KNaCu2S2 (Pnnm)

KNaCu2S2 was modelled from KCuS (P63/mmc) by replacing 50% of the K by Na in an ordered pattern, then rearranging the Na and K atoms into a pattern of space group Cc.

The geometry is from r2SCAN (VASP, 500 eV cutoff) under symmetry constraints. Single-point runs followed with the hybrid HSE06 (VASP). Values from PBEsol (Quantum ESPRESSO) and the machine-learned potential PET-OMat-S follow a separate relaxation.

Computing times, on virtual CPUs of a shared AMD EPYC server
Method | k-points | One run
r2SCAN (VASP) | 3×3×3 | not given
r2SCAN (GPAW) | 3×3×3 | 50 min on 8 CPUs
PBEsol (Quantum ESPRESSO) | 3×3×3 | not given
HSE06 (VASP) | 2×2×2 | not given
PET-OMat-S | n/a | under 1 s on 1 CPU
One run is the wall time to compute the 24-atom cell from scratch, at fixed geometry with those k-points, plus any analysis of its bands, orbitals and charges, which differs between methods.

The formation energy's elemental references include the S8 molecule.

The crystal is orthorhombic, Pnnm (No. 58), with a = 6.854 Å, b = 8.899 Å, c = 3.893 Å. Its sites are S 4g (0.349, 0.267, 0); Na 2a (0, 0, 0); K 2c (0, 1/2, 0); Cu 4g (0.678, 0.249, 0).

At 0 K, PET-OMat-S finds no imaginary vibration at the zone centre.

Property | Method and value
Band gap (eV) | r2SCAN gives 0.64, HSE06 gives 1.42, PBEsol gives 0.24
Formation energy (eV/atom) | r2SCAN gives −0.809, PBEsol gives −0.681, PET-OMat-S gives −0.670
Volume per atom (Å³) | r2SCAN gives 19.78, PBEsol gives 19.38, PET-OMat-S gives 20.28
Bulk modulus (GPa) | PET-OMat-S gives 45
Harmonic-mean electron mass (m_e) | r2SCAN gives 0.184
Harmonic-mean hole mass (m_e) | r2SCAN gives 0.29

In r2SCAN the valence edge is mainly Cu d and S p; the conduction edge is mainly S s, Cu d and Cu s.